Crystal record: BaAg2AlTe4 (I-42m)

This crystal was built from BaAg2InSe4 (I-42m) by replacing In by Al, then replacing Se by Te.

How was it computed?
Our DFT code relaxed the cell in r2SCAN, with our DFT code's soft PAW datasets, plane waves to 500 eV, Gaussian smearing of 0.1 eV. A copy was also relaxed with PBEsol (our DFT code) and the machine-learned potential PET-MAD-S 1.6.

Computing times, on virtual CPUs of a shared AMD EPYC server
Method | k-points | One run
r2SCAN (our DFT code) | 7×7×7 | 2 min on 1 CPU
r2SCAN (VASP) | 7×7×7 | not given
PBEsol (our DFT code) | 7×7×7 | 62 s on 1 CPU
r2SCAN+SOC (our DFT code) | 7×7×7 | 92 s on 4 CPUs
rMS-RPBEl (VASP) | 7×7×7 | not given
HISS (our DFT code) | 6×6×6 | 67 s on 8 CPUs
HSE06 (our DFT code) | 6×6×6 | 75 s on 8 CPUs
PET-MAD-S 1.6 | n/a | under 1 s on 1 CPU
One run is the wall time to compute the 8-atom cell from scratch, at fixed geometry with those k-points, plus any analysis of its bands, orbitals and charges, which differs between methods.

The density of states is a broadened average over interpolated bands, and can be 20% or more from the value at the Fermi level itself.

What does the calculation predict?
Property | r2SCAN | PBEsol | PET-MAD-S 1.6
Formation energy (eV/atom) | −0.740 | −0.573 | −0.768
Volume per atom (Å³) | 32.01 | 30.41 | 31.87
Bulk modulus (GPa) | n/a | n/a | 36
Density of states at E_F (states/eV per atom) | 0.38 | 0.37 | n/a
Highest phonon at Γ (cm⁻¹) | n/a | 302 | 304

It has no band gap in r2SCAN, and the states at the Fermi level are mainly Te p. It has none in HISS or HSE06 either.

What is known of its stability?
At 0 K, PBEsol finds a vibration that is very soft or unstable.

Where are the atoms?
{"space_group": "I-42m (No. 121)", "abc_angstrom": [7.646, 7.646, 8.761], "angles": [90, 90, 90], "sites": [["Te", "8i", 0.2002, 0.2002, 0.3321], ["Ag", "4d", 0, 0.5, 0.25], ["Al", "2b", 0, 0, 0.5], ["Ba", "2a", 0, 0, 0]]}